Relaxed structures: MgScGa

In MgScGa, one Ga atom in 9 (next to 6 Mg and 3 Sc) was replaced by Si, Cd or Sn. All runs used one cell of 27 atoms, in which the atoms and the lattice relaxed.

MgScGa (P31m), relaxed in r2SCAN:
{"group": "P31m", "cell": {"a": 6.992, "c": 4.227}, "sites": [["Ga", "1a", 0, 0, 0.0002], ["Ga", "2b", "1/3", "2/3", 0.4999], ["Mg", "3c", 0, 0.7543, 0.5], ["Sc", "3c", 0, 0.4282, 0.9999]]}

MgScGa (P31m), relaxed in PBEsol:
{"group": "P31m", "cell": {"a": 6.95, "c": 4.195}, "sites": [["Ga", "1a", 0, 0, 0.9998], ["Ga", "2b", "1/3", "2/3", 0.5001], ["Mg", "3c", 0, 0.2463, 0.5], ["Sc", "3c", 0, 0.5719, 0.0001]]}

MgScGa (P31m), relaxed in r2SCAN+SOC:
{"group": "P31m", "cell": {"a": 6.991, "c": 4.228}, "sites": [["Ga", "1a", 0, 0, 0.0002], ["Ga", "2b", "1/3", "2/3", 0.4999], ["Mg", "3c", 0, 0.7542, 0.5], ["Sc", "3c", 0, 0.4283, 0.9999]]}

MgScGa (P31m), relaxed in HSE12s:
{"group": "P31m", "cell": {"a": 7.005, "c": 4.261}, "sites": [["Ga", "1a", 0, 0, 0.0002], ["Ga", "2b", "1/3", "2/3", 0.4999], ["Mg", "3c", 0, 0.755, 0.5], ["Sc", "3c", 0, 0.4306, 0.9999]]}

MgScGa (P31m), relaxed in HSE06:
{"group": "P31m", "cell": {"a": 6.997, "c": 4.252}, "sites": [["Ga", "1a", 0, 0, 0.0002], ["Ga", "2b", "1/3", "2/3", 0.4999], ["Mg", "3c", 0, 0.7547, 0.5], ["Sc", "3c", 0, 0.4304, 0.9999]]}

Si substituting for Ga (next to 6 Mg and 3 Sc) in MgScGa (P31m), 1 in 9, relaxed in r2SCAN:
{"group": "R3m", "cell": {"a": 12.15, "c": 12.564}, "sites": [["Ga", "3a", 0, 0, 0.3325], ["Ga", "3a", 0, 0, 0.6673], ["Ga", "18c", 0.0003, 0.3336, 0.5], ["Mg", "9b", 0.1643, 0.0821, 0.4993], ["Mg", "9b", 0.1643, 0.0821, 0.8346], ["Mg", "9b", 0.1644, 0.0822, 0.1662], ["Sc", "9b", 0.0506, 0.5253, 0.9992], ["Sc", "9b", 0.0515, 0.5257, 0.667], ["Sc", "9b", 0.0545, 0.5273, 0.3337], ["Si", "3a", 0, 0, 0.0003]]}

Si substituting for Ga (next to 6 Mg and 3 Sc) in MgScGa (P31m), 1 in 9, relaxed in PBEsol:
{"group": "R3m", "cell": {"a": 12.082, "c": 12.452}, "sites": [["Ga", "3a", 0, 0, 0.3324], ["Ga", "3a", 0, 0, 0.6672], ["Ga", "18c", 0.0003, 0.3336, 0.5], ["Mg", "9b", 0.1647, 0.0823, 0.8347], ["Mg", "9b", 0.1647, 0.0824, 0.4993], ["Mg", "9b", 0.1649, 0.0824, 0.1661], ["Sc", "9b", 0.0508, 0.5254, 0.9993], ["Sc", "9b", 0.0518, 0.5259, 0.667], ["Sc", "9b", 0.0545, 0.5272, 0.3336], ["Si", "3a", 0, 0, 0.0004]]}

Si substituting for Ga (next to 6 Mg and 3 Sc) in MgScGa (P31m), 1 in 9, relaxed in r2SCAN+SOC:
{"group": "R3m", "cell": {"a": 12.143, "c": 12.575}, "sites": [["Ga", "3a", 0, 0, 0.3325], ["Ga", "3a", 0, 0, 0.6672], ["Ga", "18c", 0.0003, 0.3336, 0.5], ["Mg", "9b", 0.1643, 0.0821, 0.4993], ["Mg", "9b", 0.1643, 0.0821, 0.8344], ["Mg", "9b", 0.1644, 0.0822, 0.1662], ["Sc", "9b", 0.0503, 0.5252, 0.9993], ["Sc", "9b", 0.051, 0.5255, 0.667], ["Sc", "9b", 0.0542, 0.5271, 0.3337], ["Si", "3a", 0, 0, 0.0003]]}

Si substituting for Ga (next to 6 Mg and 3 Sc) in MgScGa (P31m), 1 in 9, relaxed in HSE06:
{"group": "R3m", "cell": {"a": 12.152, "c": 12.64}, "sites": [["Ga", "3a", 0, 0, 0.3323], ["Ga", "3a", 0, 0, 0.6674], ["Ga", "18c", 0, 0.333, 0.8333], ["Mg", "9b", 0.164, 0.082, 0.8348], ["Mg", "9b", 0.164, 0.082, 0.4993], ["Mg", "9b", 0.1641, 0.0821, 0.1659], ["Sc", "9b", 0.0492, 0.5246, 0.9991], ["Sc", "9b", 0.0503, 0.5252, 0.667], ["Sc", "9b", 0.0535, 0.5268, 0.3338], ["Si", "3a", 0, 0, 0.0003]]}

Cd substituting for Ga (next to 6 Mg and 3 Sc) in MgScGa (P31m), 1 in 9, relaxed in r2SCAN:
{"group": "R3m", "cell": {"a": 12.126, "c": 12.801}, "sites": [["Cd", "3a", 0, 0, 0.9995], ["Ga", "3a", 0, 0, 0.3346], ["Ga", "3a", 0, 0, 0.6659], ["Ga", "18c", 0.0006, 0.3336, 0.1667], ["Mg", "9b", 0.1638, 0.0819, 0.5009], ["Mg", "9b", 0.165, 0.0825, 0.169], ["Mg", "9b", 0.1653, 0.0826, 0.8301], ["Sc", "9b", 0.0431, 0.5216, 0.3329], ["Sc", "9b", 0.046, 0.523, 0.6669], ["Sc", "9b", 0.0477, 0.5239, 0.0002]]}

Cd substituting for Ga (next to 6 Mg and 3 Sc) in MgScGa (P31m), 1 in 9, relaxed in PBEsol:
{"group": "R3m", "cell": {"a": 12.05, "c": 12.703}, "sites": [["Cd", "3a", 0, 0, 0.9995], ["Ga", "3a", 0, 0, 0.3345], ["Ga", "3a", 0, 0, 0.666], ["Ga", "18c", 0.0005, 0.3336, 0.1667], ["Mg", "9b", 0.1641, 0.0821, 0.5009], ["Mg", "9b", 0.1652, 0.0826, 0.1688], ["Mg", "9b", 0.1656, 0.0828, 0.8302], ["Sc", "9b", 0.0436, 0.5218, 0.333], ["Sc", "9b", 0.0461, 0.5231, 0.6669], ["Sc", "9b", 0.0479, 0.5239, 0.0002]]}

Cd substituting for Ga (next to 6 Mg and 3 Sc) in MgScGa (P31m), 1 in 9, relaxed in r2SCAN+SOC:
{"group": "R3m", "cell": {"a": 12.125, "c": 12.798}, "sites": [["Cd", "3a", 0, 0, 0.9994], ["Ga", "3a", 0, 0, 0.3346], ["Ga", "3a", 0, 0, 0.6659], ["Ga", "18c", 0.0006, 0.3336, 0.1666], ["Mg", "9b", 0.1637, 0.0819, 0.5009], ["Mg", "9b", 0.1649, 0.0825, 0.1689], ["Mg", "9b", 0.1652, 0.0826, 0.8301], ["Sc", "9b", 0.043, 0.5215, 0.333], ["Sc", "9b", 0.0458, 0.5229, 0.6669], ["Sc", "9b", 0.0476, 0.5238, 0.0002]]}

Cd substituting for Ga (next to 6 Mg and 3 Sc) in MgScGa (P31m), 1 in 9, relaxed in HSE06:
{"group": "R3m", "cell": {"a": 12.144, "c": 12.859}, "sites": [["Cd", "3a", 0, 0, 0.9995], ["Ga", "3a", 0, 0, 0.3345], ["Ga", "3a", 0, 0, 0.666], ["Ga", "18c", 0.0006, 0.3337, 0.1666], ["Mg", "9b", 0.1634, 0.0817, 0.5008], ["Mg", "9b", 0.1646, 0.0823, 0.1687], ["Mg", "9b", 0.1649, 0.0824, 0.8304], ["Sc", "9b", 0.0418, 0.5209, 0.333], ["Sc", "9b", 0.0446, 0.5223, 0.6668], ["Sc", "9b", 0.0463, 0.5231, 0.0002]]}

Sn substituting for Ga (next to 6 Mg and 3 Sc) in MgScGa (P31m), 1 in 9, relaxed in r2SCAN:
{"group": "R3m", "cell": {"a": 12.163, "c": 12.796}, "sites": [["Ga", "3a", 0, 0, 0.3354], ["Ga", "3a", 0, 0, 0.6652], ["Ga", "18c", 0, 0.3336, 0.8334], ["Mg", "9b", 0.164, 0.082, 0.5017], ["Mg", "9b", 0.1666, 0.0833, 0.1726], ["Mg", "9b", 0.1672, 0.0836, 0.8255], ["Sc", "9b", 0.0433, 0.5217, 0.668], ["Sc", "9b", 0.0469, 0.5235, 0.3324], ["Sc", "9b", 0.0502, 0.5251, 0.9997], ["Sn", "3a", 0, 0, 0.9991]]}

Sn substituting for Ga (next to 6 Mg and 3 Sc) in MgScGa (P31m), 1 in 9, relaxed in PBEsol:
{"group": "R3m", "cell": {"a": 12.093, "c": 12.693}, "sites": [["Ga", "3a", 0, 0, 0.3355], ["Ga", "3a", 0, 0, 0.6652], ["Ga", "18c", 0.0003, 0.3333, 0.1668], ["Mg", "9b", 0.1645, 0.0822, 0.5017], ["Mg", "9b", 0.1669, 0.0834, 0.1727], ["Mg", "9b", 0.1676, 0.0838, 0.8253], ["Sc", "9b", 0.0435, 0.5218, 0.668], ["Sc", "9b", 0.0466, 0.5233, 0.3325], ["Sc", "9b", 0.0504, 0.5252, 0.9997], ["Sn", "3a", 0, 0, 0.9991]]}

Sn substituting for Ga (next to 6 Mg and 3 Sc) in MgScGa (P31m), 1 in 9, relaxed in r2SCAN+SOC:
{"group": "R3m", "cell": {"a": 12.164, "c": 12.793}, "sites": [["Ga", "3a", 0, 0, 0.3353], ["Ga", "3a", 0, 0, 0.6652], ["Ga", "18c", 0, 0.3336, 0.8334], ["Mg", "9b", 0.164, 0.082, 0.5016], ["Mg", "9b", 0.1666, 0.0833, 0.1726], ["Mg", "9b", 0.1672, 0.0836, 0.8255], ["Sc", "9b", 0.0433, 0.5217, 0.668], ["Sc", "9b", 0.0469, 0.5234, 0.3325], ["Sc", "9b", 0.0501, 0.525, 0.9997], ["Sn", "3a", 0, 0, 0.9991]]}

Sn substituting for Ga (next to 6 Mg and 3 Sc) in MgScGa (P31m), 1 in 9, relaxed in HSE12s:
{"group": "R3m", "cell": {"a": 12.185, "c": 12.885}, "sites": [["Ga", "3a", 0, 0, 0.3352], ["Ga", "3a", 0, 0, 0.6654], ["Ga", "18c", 0, 0.3335, 0.8334], ["Mg", "9b", 0.1635, 0.0818, 0.5015], ["Mg", "9b", 0.1659, 0.083, 0.1723], ["Mg", "9b", 0.1664, 0.0832, 0.8259], ["Sc", "9b", 0.0419, 0.5209, 0.6679], ["Sc", "9b", 0.0455, 0.5227, 0.3326], ["Sc", "9b", 0.0482, 0.5241, 0.9996], ["Sn", "3a", 0, 0, 0.9993]]}

Sn substituting for Ga (next to 6 Mg and 3 Sc) in MgScGa (P31m), 1 in 9, relaxed in HSE06:
{"group": "R3m", "cell": {"a": 12.174, "c": 12.856}, "sites": [["Ga", "3a", 0, 0, 0.3352], ["Ga", "3a", 0, 0, 0.6654], ["Ga", "18c", 0, 0.3336, 0.8334], ["Mg", "9b", 0.1637, 0.0819, 0.5016], ["Mg", "9b", 0.1662, 0.0831, 0.1724], ["Mg", "9b", 0.1667, 0.0834, 0.8258], ["Sc", "9b", 0.0421, 0.521, 0.6679], ["Sc", "9b", 0.0457, 0.5229, 0.3326], ["Sc", "9b", 0.0486, 0.5243, 0.9996], ["Sn", "3a", 0, 0, 0.9992]]}
